Relaxed structures: Zn2SnSiAs4

One point defect at a time was put into Zn2SnSiAs4: Si vacancy; Si interstitial. The perfect cell has 32 atoms. Its lattice was held, and the atoms relaxed.

Zn2SnSiAs4 (I-42m), relaxed in r2SCAN+rVV10:
{"group": "I-42m", "cell": {"a": 5.681, "c": 11.385}, "sites": [["As", "8i", 0.2298, 0.2298, 0.6305], ["Si", "2b", 0, 0, 0.5], ["Sn", "2a", 0, 0, 0], ["Zn", "4d", 0, 0.5, 0.25]]}

A neutral Si vacancy in Zn2SnSiAs4 (I-42m), 32-atom cell, relaxed in r2SCAN:
{"group": "I-4m2", "cell": {"a": 8.064, "c": 22.864}, "sites": [["As", "8i", 0, 0.2102, 0.0554], ["As", "8i", 0, 0.233, 0.5645], ["As", "8i", 0, 0.2679, 0.8154], ["As", "8i", 0, 0.2728, 0.3171], ["Si", "2b", 0, 0, 0.5], ["Si", "2c", 0, 0.5, 0.25], ["Si", "2d", 0, 0.5, 0.75], ["Sn", "4e", 0, 0, 0.2515], ["Sn", "4f", 0, 0.5, 0.0045], ["Zn", "16j", 0.2399, 0.2481, 0.1216]]}

A neutral Si vacancy in Zn2SnSiAs4 (I-42m), 32-atom cell, relaxed in PBEsol:
{"group": "I-4m2", "cell": {"a": 8.048, "c": 22.734}, "sites": [["As", "8i", 0, 0.2017, 0.0529], ["As", "8i", 0, 0.2339, 0.565], ["As", "8i", 0, 0.2664, 0.8158], ["As", "8i", 0, 0.2742, 0.3186], ["Si", "2b", 0, 0, 0.5], ["Si", "2c", 0, 0.5, 0.25], ["Si", "2d", 0, 0.5, 0.75], ["Sn", "4e", 0, 0, 0.2527], ["Sn", "4f", 0, 0.5, 0.0053], ["Zn", "16j", 0.2373, 0.247, 0.1209]]}

A neutral Si vacancy in Zn2SnSiAs4 (I-42m), 32-atom cell, relaxed in r2SCAN+rVV10:
{"group": "I-4m2", "cell": {"a": 8.034, "c": 22.77}, "sites": [["As", "8i", 0, 0.2074, 0.0543], ["As", "8i", 0, 0.2333, 0.5647], ["As", "8i", 0, 0.2672, 0.8154], ["As", "8i", 0, 0.2734, 0.3177], ["Si", "2b", 0, 0, 0.5], ["Si", "2c", 0, 0.5, 0.25], ["Si", "2d", 0, 0.5, 0.75], ["Sn", "4e", 0, 0, 0.2521], ["Sn", "4f", 0, 0.5, 0.0047], ["Zn", "16j", 0.2389, 0.2475, 0.1213]]}

A neutral Si interstitial in Zn2SnSiAs4 (I-42m), 32-atom cell, spin-polarized, relaxed in r2SCAN (doubtful: the cell, or its vacuum, may be too small for this result):
{"group": "Imm2", "cell": {"a": 8.064, "b": 8.064, "c": 22.864}, "sites": [["As", "4c", 0.2188, 0.5, 0.3106], ["As", "4c", 0.2255, 0, 0.5678], ["As", "4c", 0.2265, 0, 0.0617], ["As", "4c", 0.2312, 0.5, 0.8171], ["As", "4d", 0, 0.1509, 0.917], ["As", "4d", 0, 0.2237, 0.4352], ["As", "4d", 0, 0.2635, 0.1825], ["As", "4d", 0, 0.2755, 0.688], ["Si", "2a", 0, 0, 0.504], ["Si", "2b", 0, 0.5, 0.2438], ["Si", "2b", 0, 0.5, 0.7537], ["Si", "4d", 0, 0.1725, 0.0186], ["Sn", "2a", 0, 0, 0.2511], ["Sn", "2a", 0, 0, 0.7509], ["Sn", "2b", 0, 0.5, 0.4958], ["Sn", "2b", 0, 0.5, 0.9998], ["Zn", "8e", 0.243, 0.2462, 0.6282], ["Zn", "8e", 0.2432, 0.2536, 0.3728]]}

A neutral Si interstitial in Zn2SnSiAs4 (I-42m), 32-atom cell, spin-polarized, relaxed in PBEsol (doubtful: the cell, or its vacuum, may be too small for this result):
33
Lattice="5.6909 5.6909 0 -5.6909 5.6909 0 5.6909 0 11.3668" pbc="T T T"
Si 2.846 2.845 0.083
Si 3.83 7.552 0.47
Si 1.86 9.522 0.471
As -1.557 4.134 1.42
As 1.557 7.248 1.42
As 1.541 1.54 1.514
As 4.151 4.15 1.514
Zn 0.063 2.852 2.909
Zn 2.839 5.628 2.909
Zn -2.839 5.754 2.909
Zn -0.063 8.53 2.909
As 4.345 7.037 4.143
As 1.346 10.036 4.143
As 1.283 4.408 4.253
As -1.283 6.974 4.253
Si 5.691 5.691 5.552
Sn 2.845 2.845 5.719
Sn 2.845 8.536 5.715
Si 0 5.691 5.751
As 4.447 4.447 7.093
As 6.935 6.935 7.093
As 1.309 7 7.218
As 4.381 10.072 7.218
Zn 5.71 2.896 8.484
Zn 2.896 5.71 8.484
Zn 8.486 5.672 8.484
Zn 5.672 8.486 8.484
As 3.709 1.982 9.492
As 1.982 3.709 9.493
As 7.269 4.112 9.877
As 4.112 7.269 9.877
Sn 0 5.691 11.253
Sn 5.691 5.691 11.263

A neutral Si interstitial in Zn2SnSiAs4 (I-42m), 32-atom cell, spin-polarized, relaxed in r2SCAN+rVV10 (doubtful: the cell, or its vacuum, may be too small for this result):
{"group": "Imm2", "cell": {"a": 8.034, "b": 8.034, "c": 22.77}, "sites": [["As", "4c", 0.2187, 0.5, 0.3108], ["As", "4c", 0.2263, 0, 0.5677], ["As", "4c", 0.2273, 0, 0.0619], ["As", "4c", 0.2311, 0.5, 0.8172], ["As", "4d", 0, 0.1512, 0.9171], ["As", "4d", 0, 0.2235, 0.4351], ["As", "4d", 0, 0.2631, 0.1823], ["As", "4d", 0, 0.2752, 0.688], ["Si", "2a", 0, 0, 0.5041], ["Si", "2b", 0, 0.5, 0.2436], ["Si", "2b", 0, 0.5, 0.7537], ["Si", "4d", 0, 0.1728, 0.0191], ["Sn", "2a", 0, 0, 0.2512], ["Sn", "2a", 0, 0, 0.751], ["Sn", "2b", 0, 0.5, 0.4956], ["Sn", "2b", 0, 0.5, 0.9987], ["Zn", "8e", 0.2429, 0.2465, 0.628], ["Zn", "8e", 0.2433, 0.2535, 0.3729]]}
